Relaxed structures: MoAlB

Films of MoAlB with (001) faces were cut to different thicknesses. Each has the bulk's composition, and bare surfaces. The in-plane lattice was held at the bulk's, and all atoms relaxed.

The (001) surface of MoAlB (Cmcm), 6.2 Å film, relaxed in PBEsol (GPAW):
12
Lattice="7.1698 0.0006 0 -0.7096 3.1094 0 0 0 17.6381" pbc="T T F"
Al 4.016 0.916 6.391
Mo 1.172 0.267 6.638
B 6.502 1.484 6.557
Al 2.388 2.181 8.007
Mo 5.249 2.834 7.996
B 0.146 1.669 8.107
B 6.314 1.441 9.532
Mo 1.211 0.276 9.642
Al 4.072 0.929 9.631
Mo 5.288 2.842 11
B -0.041 1.626 11.081
Al 2.444 2.194 11.247

The (001) surface of MoAlB (Cmcm), 7.7 Å film, relaxed in PBEsol (GPAW):
15
Lattice="7.1698 0.0006 0 -0.7096 3.1094 0 0 0 19.1841" pbc="T T F"
Al 4.046 0.923 6.378
Mo 1.163 0.265 6.625
B 6.459 1.474 6.563
Al 2.381 2.179 7.98
Mo 5.254 2.835 8.02
B 0.114 1.662 8.088
Mo 1.18 0.269 9.592
Al 4.098 0.935 9.592
B 6.333 1.445 9.592
B 0.114 1.662 11.096
Al 2.381 2.179 11.204
Mo 5.254 2.835 11.164
Mo 1.163 0.265 12.559
B 6.459 1.474 12.622
Al 4.046 0.923 12.806

The (001) surface of MoAlB (Cmcm), 9.3 Å film, relaxed in PBEsol (GPAW):
18
Lattice="7.1698 0.0006 0 -0.7096 3.1094 0 0 0 20.7302" pbc="T T F"
Al 4.036 0.921 6.375
Mo 1.167 0.266 6.627
B 6.476 1.478 6.564
Al 2.383 2.179 7.982
Mo 5.256 2.835 8.014
B 0.129 1.665 8.097
Mo 1.196 0.273 9.607
Al 4.104 0.937 9.583
B 6.352 1.45 9.58
B 0.108 1.66 11.15
Al 2.356 2.173 11.147
Mo 5.264 2.837 11.123
B 6.331 1.445 12.633
Mo 1.205 0.275 12.716
Al 4.077 0.931 12.748
Mo 5.294 2.844 14.103
B -0.016 1.632 14.166
Al 2.424 2.189 14.355

The (001) surface of MoAlB (Cmcm), 10.8 Å film, relaxed in PBEsol (GPAW):
21
Lattice="7.1698 0.0006 0 -0.7096 3.1094 0 0 0 22.2762" pbc="T T F"
Al 4.037 0.921 6.367
Mo 1.166 0.266 6.631
B 6.467 1.476 6.571
Al 2.383 2.179 7.977
Mo 5.25 2.834 8.019
B 0.125 1.664 8.098
Mo 1.196 0.273 9.601
Al 4.102 0.936 9.577
B 6.343 1.448 9.587
B 0.087 1.656 11.138
Al 2.349 2.172 11.138
Mo 5.253 2.835 11.138
Mo 1.196 0.273 12.676
Al 4.102 0.936 12.699
B 6.343 1.448 12.689
B 0.125 1.664 14.179
Al 2.383 2.179 14.3
Mo 5.25 2.834 14.257
Mo 1.166 0.266 15.646
B 6.467 1.476 15.706
Al 4.037 0.921 15.909
